Relaxed structures: Ca2NiC2

Films of Ca2NiC2 with (010) faces were cut to different thicknesses. Each has the bulk's composition, and bare surfaces. Indices refer to the conventional cell of the ordered crystal (C2/m). On the hexagonal axes of the simpler crystal in which Ca and Ni aren't told apart, (010) is of the type {11-20}. The in-plane lattice was held at the bulk's, and all atoms relaxed.

The (010) surface of Ca2NiC2 (P-3m1), 4.4 Å film, relaxed in PBEsol:
10
Lattice="4.9433 0.0003 0 -0.0244 7.6618 0 0 0 15.2156" pbc="T T F"
Ca 1.394 4.108 6.143
Ca 3.512 7.385 6.143
Ni -0.006 1.915 7.244
C 1.811 1.887 7.196
C 3.12 1.944 7.196
Ni -0.018 5.746 7.972
C 1.799 5.718 8.019
C 3.107 5.775 8.019
Ca 1.407 0.277 9.072
Ca 3.524 3.554 9.072

The (010) surface of Ca2NiC2 (P-3m1), 4.4 Å film, relaxed in r2SCAN:
10
Lattice="4.9429 0.001 0 -0.0233 7.7453 0 0 0 15.2156" pbc="T T F"
Ca 1.414 4.144 6.111
Ca 3.494 7.475 6.111
C 1.815 1.91 7.209
C 3.116 1.964 7.209
Ni -0.006 1.936 7.26
Ni -0.017 5.809 7.955
C 1.803 5.783 8.007
C 3.105 5.836 8.007
Ca 1.426 0.271 9.104
Ca 3.506 3.603 9.104

The (010) surface of Ca2NiC2 (P-3m1), 6.6 Å film, relaxed in PBEsol:
15
Lattice="4.9433 0.0003 0 -0.0244 7.6618 0 0 0 17.4312" pbc="T T F"
Ca 3.625 0.535 6.407
Ca 1.306 3.296 6.407
C 3.105 5.723 6.645
C 1.802 5.77 6.645
Ni -0.018 5.746 6.662
C 3.125 1.85 8.716
Ni -0.006 1.915 8.716
C 1.806 1.981 8.716
Ca 3.645 4.382 8.716
Ca 1.261 7.111 8.716
Ni -0.018 5.746 10.769
C 3.105 5.723 10.787
C 1.802 5.77 10.787
Ca 3.625 0.535 11.024
Ca 1.306 3.296 11.024

The (010) surface of Ca2NiC2 (P-3m1), 6.6 Å film, relaxed in r2SCAN:
15
Lattice="4.9429 0.001 0 -0.0233 7.7453 0 0 0 17.4312" pbc="T T F"
Ca 3.619 0.536 6.351
Ca 1.312 3.337 6.351
C 1.805 5.831 6.639
C 3.103 5.788 6.639
Ni -0.017 5.809 6.653
Ni -0.006 1.936 8.716
C 3.122 1.868 8.716
C 1.809 2.006 8.716
Ca 3.641 4.418 8.716
Ca 1.267 7.201 8.716
Ni -0.017 5.809 10.778
C 1.805 5.831 10.793
C 3.103 5.788 10.793
Ca 3.619 0.536 11.08
Ca 1.312 3.337 11.08

The (010) surface of Ca2NiC2 (P-3m1), 8.9 Å film, relaxed in PBEsol:
20
Lattice="4.9433 0.0003 0 -0.0244 7.6618 0 0 0 19.6468" pbc="T T F"
Ca 3.564 0.497 6.391
Ca 1.367 3.334 6.391
Ni -0.018 5.746 6.743
C 3.107 5.713 6.725
C 1.8 5.78 6.725
Ni -0.006 1.915 8.548
C 1.802 1.942 8.604
C 3.129 1.889 8.604
Ca 3.657 4.442 8.815
Ca 1.25 7.051 8.815
Ca 3.669 0.611 10.832
Ca 1.262 3.22 10.832
C 3.117 5.72 11.043
C 1.79 5.773 11.043
Ni -0.018 5.746 11.099
Ni -0.006 1.915 12.904
C 1.812 1.949 12.922
C 3.119 1.882 12.922
Ca 3.552 4.328 13.256
Ca 1.355 7.165 13.256

The (010) surface of Ca2NiC2 (P-3m1), 8.9 Å film, relaxed in r2SCAN:
20
Lattice="4.9429 0.001 0 -0.0233 7.7453 0 0 0 19.6468" pbc="T T F"
Ca 3.559 0.5 6.33
Ca 1.373 3.374 6.33
Ni -0.017 5.809 6.722
C 1.803 5.839 6.705
C 3.105 5.78 6.705
Ni -0.006 1.936 8.538
C 3.127 1.907 8.596
C 1.805 1.967 8.596
Ca 3.654 4.484 8.799
Ca 1.254 7.135 8.799
Ca 3.666 0.612 10.848
Ca 1.265 3.262 10.848
Ni -0.017 5.809 11.109
C 1.793 5.839 11.051
C 3.115 5.78 11.051
Ni -0.006 1.936 12.925
C 3.117 1.907 12.942
C 1.815 1.967 12.942
Ca 3.547 4.372 13.317
Ca 1.361 7.247 13.317
